PtZnIn2 (P63/mmc)

PtZnIn2 was modelled from IrZnIn2 (P63/mmc) by replacing Ir by Pt.

How was it computed?
Our DFT code relaxed the cell in r2SCAN, with our DFT code's soft PAW datasets, plane waves to 500 eV, Gaussian smearing of 0.1 eV. A copy was also relaxed with the hybrid HSE06 (our DFT code), PBEsol (our DFT code) and the machine-learned potential PET-OMAD-S.

Computing times, on virtual CPUs of a shared AMD EPYC server
Method | k-points | One run
r2SCAN (our DFT code) | 10×10×5 | 35 s on 1 CPU
r2SCAN (GPAW) | 10×10×5 | not given
PBEsol (our DFT code) | 10×10×5 | 29 s on 1 CPU
r2SCAN+SOC (our DFT code) | 10×10×5 | 44 s on 2 CPUs
HSE06 (our DFT code) | 8×8×4 | 40 s on 6 CPUs
HSEsol (our DFT code) | 8×8×4 | 40 s on 6 CPUs
PET-OMAD-S | n/a | under 1 s on 1 CPU
One run is the wall time to compute the 8-atom cell from scratch, at fixed geometry with those k-points, plus any analysis of its bands, orbitals and charges, which differs between methods.

A machine-learned potential finds that this structure, once disturbed, distorts and gains at least 39 meV per atom. HSE06 tends to make a metal's bands too wide and its moments too large, so a GGA is often nearer to measurement. The density of states is a broadened average over interpolated bands, and can be 20% or more from the value at the Fermi level itself.

Where are the atoms?
The crystal is hexagonal (P63/mmc). Its primitive cell in POSCAR format:
PtZnIn2
1.0
4.516 0 0
-2.258 3.9109 0
0 0 8.76
Zn In Pt
2 4 2
Direct
0 0 0.25
0 0 0.75
0.3333 0.6667 0.5822
0.6667 0.3333 0.4178
0.6667 0.3333 0.0822
0.3333 0.6667 0.9178
0.3333 0.6667 0.25
0.6667 0.3333 0.75

What does the calculation predict?
Formation energy (eV/atom): r2SCAN gives −0.295, HSE06 gives −0.340, PBEsol gives −0.232, PET-OMAD-S gives −0.243
Volume per atom (Å³): r2SCAN gives 19.34, HSE06 gives 19.30, PBEsol gives 19.04, PET-OMAD-S gives 18.95
Density of states at E_F (states/eV per atom): r2SCAN gives 0.43, HSE06 gives 0.42, PBEsol gives 0.47
Highest phonon at Γ (cm⁻¹): PBEsol gives 176, PET-OMAD-S gives 176

It has no band gap in r2SCAN. It has none in HSE06 or HSEsol either.

What is known of its stability?
At 0 K, PBEsol finds it unstable against strain.